Trigonal Ag4AlGa3O4Se4 from first principles

Ag4AlGa3O4Se4 was modelled from CuAlOSe (R3m; itself made from MnO by substitution) by replacing Cu by Ag, then replacing 75% of the Al by Ga in an ordered pattern.

Method
Quantum ESPRESSO relaxed the cell in PBE+D3(BJ), with GBRV 1.5 ultrasoft PBE pseudopotentials, cutoffs of 50 Ry for the orbitals and 400 Ry for the density, and Gaussian smearing of 0.1 eV.

Computing times, on virtual CPUs of a shared server
Method | k-points | One run
PBE+D3(BJ) (Quantum ESPRESSO) | 6×6×6 | 2.5 min on 16 CPUs
One run is the wall time to compute the 16-atom cell from scratch, at fixed geometry with those k-points, plus any analysis of its bands, orbitals and charges, which differs between methods.

A machine-learned potential finds that this structure, once disturbed, distorts and gains at least 152 meV per atom. The density of states is a broadened average over interpolated bands, and can be 20% or more from the value at the Fermi level itself.

Structure
The crystal is trigonal (R3m). Its primitive cell in POSCAR format:
Ag4AlGa3O4Se4
1.0
6.0678 0 0
3.0339 -5.2548 0
-3.0339 1.7516 -8.4567
O Ga Al Ag Se
4 3 1 4 4
Direct
0.7758 0.7906 0.3569
0.7841 0.2841 0.3522
0.2906 0.7906 0.3569
0.2906 0.2758 0.3569
0.9825 0.9835 0.4486
0.9825 0.4825 0.4486
0.4835 0.4825 0.4486
0.4783 0.9783 0.4348
0.0062 0.0047 0.0157
0.0029 0.5029 0.0088
0.5047 0.0047 0.0157
0.5047 0.5062 0.0157
0.7248 0.2248 0.6855
0.7248 0.7358 0.6855
0.2358 0.2248 0.6855
0.2281 0.7281 0.6842

Properties
Property | PBE+D3(BJ)
Formation energy (eV/atom) | −0.615
Volume per atom (Å³) | 16.85
Density of states within 0.4 eV of E_F (states/eV per atom) | 0.26

It has no band gap in PBE+D3(BJ), and the states at the Fermi level are mainly Se p.